Relaxed structures from a DFT study of interstitial Ti in ZnInGaO4 (R3m)

They can include metastable forms and reference structures, such as a clean host or a free molecule. Learned potentials proposed many of the starting structures, and made any amorphous part.

A periodic cell (Ga9In9O36TiZn9, charge +4), relaxed in HSE06:
64
Lattice="-4.966 -8.6013 0 4.966 -8.6013 0 -1.6553 -4.7785 8.5883" pbc="T T T"
Zn -0.01 -17.14 0.041
Zn 1.578 -14.232 0.029
Zn 3.25 -11.417 0.023
Zn -3.268 -11.428 0.06
Zn 1.891 -8.633 0.239
Ti 0.001 -5.612 0.205
Zn -1.896 -8.617 0.255
O -0.003 -9.387 0.513
O -1.523 -6.599 0.462
O 1.562 -6.58 0.55
O -0.014 -3.845 0.538
O -0.037 -15.249 0.612
O -1.633 -12.373 0.619
O 1.613 -12.336 0.595
O -3.432 -9.586 0.68
O 3.426 -9.585 0.681
O 1.701 -14.313 2.427
O -0.021 -5.685 2.389
Ga 1.656 -12.379 2.55
O -1.686 -8.519 2.456
O 1.675 -8.544 2.47
Ga 0.022 -15.259 2.559
O -1.678 -14.305 2.633
Ga -1.653 -12.368 2.567
O -3.346 -11.463 2.581
O 3.337 -11.461 2.553
O -0.005 -11.372 2.588
Ga -3.348 -9.538 2.646
Ga -0.009 -9.476 2.577
Ga 3.356 -9.545 2.65
Ga 1.653 -6.654 2.646
O 0.012 -17.155 2.655
Ga -1.676 -6.639 2.708
Ga -0.017 -3.772 2.706
O -3.418 -15.256 4.533
O 0.082 -15.231 4.507
O 1.672 -12.438 4.497
O -0.051 -9.468 4.535
O -1.68 -18.13 4.554
O -4.985 -12.459 4.586
O -1.668 -12.359 4.564
O -3.237 -9.535 4.58
O -1.632 -6.636 4.565
In -1.655 -14.38 5.324
In 0.067 -11.413 5.429
In -3.386 -11.422 5.537
In -0.003 -17.16 5.597
In 1.664 -14.296 5.633
In 3.291 -11.435 5.623
In 1.643 -8.566 5.638
In -1.653 -8.523 5.624
In -0.026 -5.711 5.709
O -1.664 -16.147 6.589
O -4.972 -10.469 6.65
O 1.612 -10.486 6.627
O -3.29 -13.308 6.723
O -0.024 -13.29 6.706
O -3.308 -7.616 6.657
O -0.017 -7.629 6.697
O -1.679 -4.733 6.679
O -1.635 -10.65 6.915
Zn -1.652 -12.705 7.526
Zn -3.262 -19.023 8.572
Zn -1.665 -16.144 8.561

A periodic cell (Ga9In9O36TiZn9, charge +3, net moment 1 μB), relaxed in HSE06:
64
Lattice="-4.966 -8.6013 0 4.966 -8.6013 0 -1.6553 -4.7785 8.5883" pbc="T T T"
Zn -0.012 -17.145 0.034
Zn -1.634 -14.278 0.003
Zn 1.621 -14.273 0.035
Zn -3.262 -11.411 0.036
Zn 3.254 -11.402 0.017
Zn -1.876 -8.639 0.24
Zn 1.87 -8.634 0.229
Ti -0.004 -5.509 0.279
O -0.003 -9.408 0.519
O -1.574 -6.669 0.531
O -0.024 -15.255 0.608
O -1.647 -12.381 0.615
O 1.635 -12.356 0.594
O 1.604 -6.646 0.583
O -0.002 -3.692 0.588
O -3.427 -9.578 0.675
O 3.415 -9.574 0.681
O -0.011 -5.66 2.414
O 1.681 -14.305 2.468
O -1.681 -8.56 2.489
O 1.668 -8.573 2.505
O 0.005 -17.157 2.643
Ga 0.016 -15.259 2.56
O -1.666 -14.308 2.616
Ga -1.651 -12.377 2.567
Ga 1.653 -12.383 2.558
O -3.327 -11.446 2.615
O -0.002 -11.387 2.56
O 3.317 -11.45 2.591
Ga -3.347 -9.533 2.642
Ga -0.008 -9.494 2.579
Ga 3.345 -9.541 2.65
Ga -1.674 -6.654 2.633
Ga 1.661 -6.665 2.605
Ga -0.013 -3.742 2.685
O -3.398 -15.262 4.512
O 0.061 -15.241 4.516
O -1.658 -12.379 4.539
O 1.652 -12.425 4.514
O -0.043 -9.482 4.534
O -1.634 -6.645 4.525
O -1.672 -18.128 4.561
O -4.981 -12.44 4.579
O -3.263 -9.515 4.575
In -1.66 -14.372 5.373
In -3.364 -11.414 5.529
In 0.042 -11.41 5.472
In -0.007 -17.162 5.612
In 1.661 -14.298 5.605
In 3.291 -11.434 5.627
In 1.645 -8.57 5.625
In -1.656 -8.537 5.61
In -0.021 -5.71 5.662
O -1.67 -16.167 6.605
O 1.619 -10.483 6.636
O -3.304 -7.606 6.649
O -3.264 -13.33 6.707
O -0.059 -13.309 6.708
O -4.97 -10.477 6.65
O -0.015 -7.619 6.67
O -1.676 -4.747 6.665
O -1.655 -10.663 6.82
Zn -1.663 -12.581 7.556
Zn -1.66 -16.165 8.578

A periodic cell (Ga9In9O36TiZn9, charge +2), relaxed in HSE06:
64
Lattice="-4.966 -8.6013 0 4.966 -8.6013 0 -1.6553 -4.7785 8.5883" pbc="T T T"
Zn 1.579 -8.565 0.032
Zn 3.239 -5.692 0.032
Zn -0.041 -5.714 0.064
Zn -3.383 -5.968 0.211
Zn -1.493 -2.693 0.213
O -1.648 -12.371 0.536
O -0.046 -9.595 0.537
O 1.596 -6.66 0.547
O -0.111 -15.345 0.608
O -3.337 -9.546 0.611
O 3.298 -9.439 0.608
O -1.648 -6.788 0.616
O 0.085 -3.786 0.616
O 1.63 -14.24 2.366
O 0.104 -11.531 2.369
O 3.214 -11.496 2.367
Ga -0.065 -15.217 2.52
O -1.714 -14.291 2.479
Ga -1.63 -12.399 2.483
Ga -3.313 -9.558 2.536
Ga -0.012 -9.595 2.483
Ga 3.212 -9.541 2.52
O 1.585 -8.577 2.479
Ga -1.664 -6.689 2.534
Ga 1.602 -6.662 2.518
O -0.043 -5.712 2.497
Ga -0.007 -3.82 2.534
O -3.297 -11.469 2.639
O -1.651 -8.617 2.639
O -0.056 -17.173 2.71
Ga 1.659 -12.428 2.807
O -3.357 -15.268 4.435
O 0.008 -15.081 4.43
O 3.131 -9.673 4.431
O -1.748 -6.597 4.446
O -0.128 -3.794 4.446
O -1.561 -12.388 4.466
O 0.014 -9.661 4.466
O -3.301 -9.566 4.511
O 1.64 -12.418 4.633
In -0.234 -17.069 5.064
In -3.326 -11.564 5.301
In -1.582 -8.544 5.3
In -1.71 -14.289 5.548
In 1.586 -8.581 5.548
In -0.036 -5.716 5.514
In 1.627 -14.318 5.676
In 3.279 -11.455 5.676
In -0.037 -11.449 5.657
O -1.778 -16.178 6.506
O -3.355 -13.352 6.538
O -0.048 -7.625 6.538
O -1.658 -4.779 6.634
O -0.057 -13.352 6.656
O -4.901 -10.795 6.744
O 1.601 -10.481 6.657
O -2.006 -10.312 6.66
O -3.036 -7.563 6.744
Ti -3.841 -9.252 7.045
Zn -1.632 -16.264 8.47
Zn -3.323 -13.414 8.503
Zn 0.02 -7.624 8.503
O 0.167 -17.302 8.553
Zn -1.651 -4.784 8.57

A periodic cell (Ga9In9O36TiZn9, charge +3, net moment 1 μB), relaxed in HSE06:
64
Lattice="-4.966 -8.6013 0 4.966 -8.6013 0 -1.6553 -4.7785 8.5883" pbc="T T T"
Zn -0.007 -17.139 0.041
Zn 1.582 -14.237 0.034
Zn 3.248 -11.416 0.024
Zn -3.264 -11.427 0.059
Zn 1.888 -8.631 0.234
Ti -0.002 -5.609 0.208
Zn -1.887 -8.624 0.252
O -0.002 -9.399 0.519
O -1.53 -6.59 0.472
O -0.011 -3.842 0.533
O -0.039 -15.249 0.611
O -1.63 -12.374 0.618
O 1.613 -12.338 0.593
O 1.565 -6.568 0.553
O -3.431 -9.587 0.679
O 3.427 -9.583 0.676
O 1.697 -14.311 2.427
O -0.023 -5.68 2.39
Ga 1.656 -12.379 2.55
O 3.336 -11.458 2.542
O -1.69 -8.519 2.453
O 1.677 -8.542 2.463
O 0.009 -17.155 2.649
Ga 0.021 -15.258 2.56
O -1.677 -14.303 2.637
Ga -1.652 -12.367 2.567
O -3.348 -11.462 2.577
O -0.004 -11.376 2.593
Ga -3.349 -9.537 2.645
Ga -0.009 -9.477 2.576
Ga 3.354 -9.543 2.647
Ga 1.652 -6.652 2.645
Ga -1.678 -6.639 2.706
Ga -0.018 -3.77 2.705
O -3.421 -15.26 4.532
O 0.084 -15.235 4.506
O 1.68 -12.438 4.495
O -0.049 -9.467 4.533
O -1.681 -18.133 4.553
O -4.989 -12.458 4.585
O -1.671 -12.354 4.564
O -3.242 -9.534 4.578
O -1.632 -6.639 4.567
In -1.655 -14.381 5.321
In 0.07 -11.415 5.424
In -3.39 -11.422 5.539
In -0.004 -17.161 5.6
In 1.664 -14.297 5.639
In 3.292 -11.436 5.629
In 1.645 -8.567 5.64
In -1.654 -8.53 5.634
In -0.026 -5.712 5.714
O -1.663 -16.15 6.59
O 1.611 -10.488 6.628
O -3.296 -13.312 6.723
O -0.014 -13.289 6.704
O -4.973 -10.47 6.654
O -3.309 -7.619 6.661
O -0.013 -7.632 6.699
O -1.678 -4.733 6.682
O -1.634 -10.639 6.921
Zn -1.651 -12.705 7.515
Zn -3.264 -19.024 8.572
Zn -1.664 -16.146 8.56

A periodic cell (Ga9In9O36TiZn9, charge +4), relaxed in DD-RSH-CAM:
64
Lattice="-4.966 -8.6013 0 4.966 -8.6013 0 -1.6553 -4.7785 8.5883" pbc="T T T"
Zn -0.01 -17.148 0.042
Zn 1.58 -14.233 0.027
Zn 3.255 -11.413 0.02
Zn -3.273 -11.425 0.052
Ti 0.001 -5.619 0.215
Zn -1.881 -8.62 0.273
Zn 1.874 -8.633 0.259
O -0.005 -9.375 0.513
O -1.523 -6.604 0.479
O -0.013 -3.848 0.54
O -0.033 -15.25 0.622
O -1.638 -12.37 0.625
O 1.618 -12.336 0.603
O 1.556 -6.585 0.563
O -3.425 -9.585 0.69
O 3.418 -9.58 0.693
O 1.701 -14.311 2.438
O -0.021 -5.686 2.399
Ga 1.66 -12.377 2.548
O -1.684 -8.521 2.468
O 1.668 -8.544 2.479
Ga 0.023 -15.262 2.559
O -1.68 -14.305 2.625
Ga -1.653 -12.366 2.565
O -3.348 -11.463 2.585
O 3.342 -11.462 2.554
O -0.005 -11.368 2.571
Ga -3.351 -9.54 2.648
Ga -0.01 -9.477 2.589
O 0.014 -17.158 2.652
Ga 3.358 -9.545 2.651
Ga 1.653 -6.655 2.653
Ga -1.678 -6.639 2.709
Ga -0.016 -3.774 2.709
O -1.68 -18.131 4.55
O -3.414 -15.253 4.533
O 0.079 -15.23 4.503
O 1.669 -12.432 4.494
O -0.054 -9.476 4.544
O -4.984 -12.457 4.585
O -1.663 -12.359 4.561
O -3.235 -9.539 4.581
O -1.631 -6.63 4.563
In -1.652 -14.38 5.317
In 0.07 -11.42 5.435
In -3.386 -11.426 5.534
In -0.003 -17.159 5.594
In 1.661 -14.289 5.625
In 3.291 -11.435 5.621
In 1.645 -8.566 5.634
In -1.656 -8.512 5.612
In -0.024 -5.704 5.707
O -1.664 -16.149 6.575
O -4.972 -10.467 6.633
O 1.616 -10.483 6.616
O -3.307 -7.61 6.64
O -3.29 -13.304 6.711
O -0.026 -13.289 6.697
O -0.019 -7.624 6.677
O -1.681 -4.734 6.667
O -1.636 -10.674 6.93
Zn -1.655 -12.706 7.507
Zn -3.261 -19.023 8.574
Zn -1.665 -16.146 8.563

A periodic cell (Ga9In9O36TiZn9, charge +2), relaxed in DD-RSH-CAM:
64
Lattice="-4.966 -8.6013 0 4.966 -8.6013 0 -1.6553 -4.7785 8.5883" pbc="T T T"
Zn 1.584 -8.564 0.035
Zn 3.24 -5.696 0.035
Zn -0.047 -5.71 0.076
Zn -3.374 -5.953 0.224
Zn -1.5 -2.708 0.226
O -1.645 -12.371 0.545
O -0.044 -9.598 0.545
O -0.103 -15.341 0.618
O -3.341 -9.543 0.624
O 3.299 -9.447 0.618
O -1.65 -6.786 0.632
O 1.596 -6.659 0.56
O 0.083 -3.785 0.632
O 1.631 -14.237 2.37
O 0.101 -11.529 2.397
O 3.211 -11.5 2.371
Ga -0.066 -15.209 2.516
O -1.715 -14.288 2.48
Ga -1.631 -12.4 2.485
Ga -3.31 -9.56 2.543
Ga -0.011 -9.594 2.486
Ga 3.204 -9.544 2.516
O 1.582 -8.578 2.479
Ga -1.66 -6.691 2.539
Ga 1.601 -6.661 2.52
O -0.042 -5.713 2.499
Ga -0.003 -3.823 2.54
O -3.292 -11.469 2.631
O -1.648 -8.621 2.632
O -0.063 -17.169 2.711
Ga 1.659 -12.428 2.813
O -3.361 -15.265 4.433
O 0.011 -15.075 4.421
O 3.127 -9.678 4.421
O -1.74 -6.613 4.446
O -0.111 -3.792 4.446
O -1.572 -12.383 4.473
O 0.004 -9.654 4.473
O -3.305 -9.564 4.507
O 1.654 -12.426 4.629
In -0.248 -17.062 5.014
In -3.327 -11.555 5.325
In -1.591 -8.548 5.324
In -1.702 -14.288 5.542
In 1.589 -8.588 5.542
In -0.04 -5.714 5.516
In -0.013 -11.464 5.632
In 1.636 -14.324 5.673
In 3.289 -11.461 5.673
O -1.781 -16.176 6.479
O -3.349 -13.362 6.529
O -0.036 -7.625 6.529
O -0.048 -13.352 6.646
O 1.605 -10.488 6.646
O -1.657 -4.779 6.627
O -4.9 -10.792 6.739
O -2.026 -10.301 6.662
O -3.038 -7.565 6.739
Ti -3.86 -9.242 7.016
O 0.164 -17.3 8.531
Zn -1.642 -16.258 8.453
Zn -3.325 -13.411 8.513
Zn 0.016 -7.623 8.513
Zn -1.656 -4.781 8.573

A periodic cell (Ga9In9O36TiZn9, charge +3, net moment 1 μB), relaxed in DD-RSH-CAM:
64
Lattice="-4.966 -8.6013 0 4.966 -8.6013 0 -1.6553 -4.7785 8.5883" pbc="T T T"
Zn -0.011 -17.153 0.036
Zn -1.634 -14.279 0.005
Zn 1.62 -14.273 0.036
Zn -3.272 -11.409 0.036
Zn 3.265 -11.4 0.018
Zn 1.864 -8.636 0.243
Zn -1.869 -8.641 0.254
Ti -0.006 -5.524 0.288
O -0.003 -9.399 0.522
O -1.571 -6.676 0.54
O -0.023 -15.259 0.617
O -1.653 -12.379 0.624
O 1.642 -12.354 0.603
O 1.598 -6.653 0.591
O 0 -3.708 0.599
O -3.422 -9.576 0.685
O 3.411 -9.571 0.691
O -0.012 -5.661 2.416
O 1.681 -14.306 2.472
O -1.681 -8.559 2.493
O 1.667 -8.573 2.507
O 0.007 -17.157 2.642
Ga 0.015 -15.26 2.563
O -1.668 -14.308 2.61
Ga -1.653 -12.376 2.57
Ga 1.654 -12.382 2.561
O 3.319 -11.451 2.593
O -3.328 -11.445 2.617
O -0.002 -11.385 2.555
Ga -3.348 -9.534 2.645
Ga -0.009 -9.494 2.584
Ga -1.676 -6.655 2.635
Ga 1.662 -6.665 2.609
Ga 3.347 -9.542 2.652
Ga -0.012 -3.741 2.688
O -3.394 -15.259 4.511
O 0.057 -15.238 4.515
O -1.656 -12.38 4.539
O 1.649 -12.422 4.515
O -0.044 -9.485 4.535
O -1.635 -6.641 4.522
O -1.672 -18.127 4.557
O -4.978 -12.436 4.578
O -3.263 -9.516 4.575
In -1.661 -14.373 5.37
In -3.362 -11.412 5.527
In 0.041 -11.408 5.473
In -0.008 -17.163 5.606
In 1.659 -14.295 5.597
In 3.292 -11.43 5.62
In 1.645 -8.571 5.618
In -1.656 -8.531 5.598
In -0.019 -5.707 5.652
O -1.67 -16.17 6.593
O -4.971 -10.475 6.638
O 1.623 -10.481 6.625
O -3.303 -7.602 6.635
O -3.258 -13.323 6.7
O -0.067 -13.304 6.704
O -0.017 -7.615 6.656
O -1.676 -4.746 6.651
O -1.657 -10.673 6.823
Zn -1.665 -12.584 7.546
Zn -1.659 -16.167 8.581
